Monoclinic La8Hg2Ag from first principles

La8Hg2Ag was built from La8Au2Ag (C2/m) by replacing Au by Hg.

How was it computed?
Structure relaxed by r2SCAN in the program VASP. Relaxed separately: PBEsol (VASP) and the machine-learned potential PET-MAD-S 1.6.

Computing times, on virtual CPUs of a shared Intel Xeon server
Method | k-points | One run
r2SCAN (VASP) | 6×5×6 | 11 min on 16 CPUs
PBEsol (VASP) | 6×5×6 | 3.9 min on 16 CPUs
MGGAC (VASP) | 6×5×6 | 4 min on 12 CPUs
PET-MAD-S 1.6 | n/a | under 1 s on 1 CPU
One run is the wall time to compute the 11-atom cell from scratch, at fixed geometry with those k-points, plus any analysis of its bands, orbitals and charges, which differs between methods.

The density of states is a broadened average over interpolated bands, and can be 20% or more from the value at the Fermi level itself. The k-mesh alone can make changes of about 3% in the density of states, so its trend here is hardly resolved.

What does the calculation predict?
Method | Formation energy (eV/atom) | Volume per atom (Å³) | Bulk modulus (GPa) | Density of states within 0.4 eV of E_F (states/eV per atom)
r2SCAN | −0.278 | 32.69 | n/a | 1.05
PBEsol | −0.235 | 30.45 | n/a | 1.16
PET-MAD-S 1.6 | −0.249 | 31.93 | 37 | n/a

It has no band gap in r2SCAN.

What is known of its stability?
At 0 K, PET-MAD-S 1.6 finds a vibration that is very soft or unstable.

Where are the atoms?
The crystal is monoclinic (C2/m). Its primitive cell in extended XYZ format, in Å:
11
Lattice="0 5.3369 0 -2.3424 0 6.8573 9.8185 -2.6684 0.0235" pbc="T T T"
Ag 0 0 0
La 0.603 0 3.214
La 6.873 2.668 3.667
La 3.252 0 0.021
La 4.224 2.668 6.86
La 4.321 0 4.594
La 3.155 2.668 2.287
La 8.979 0 1.575
La -1.503 2.668 5.305
Hg 5.806 0 1.833
Hg 1.67 2.668 5.048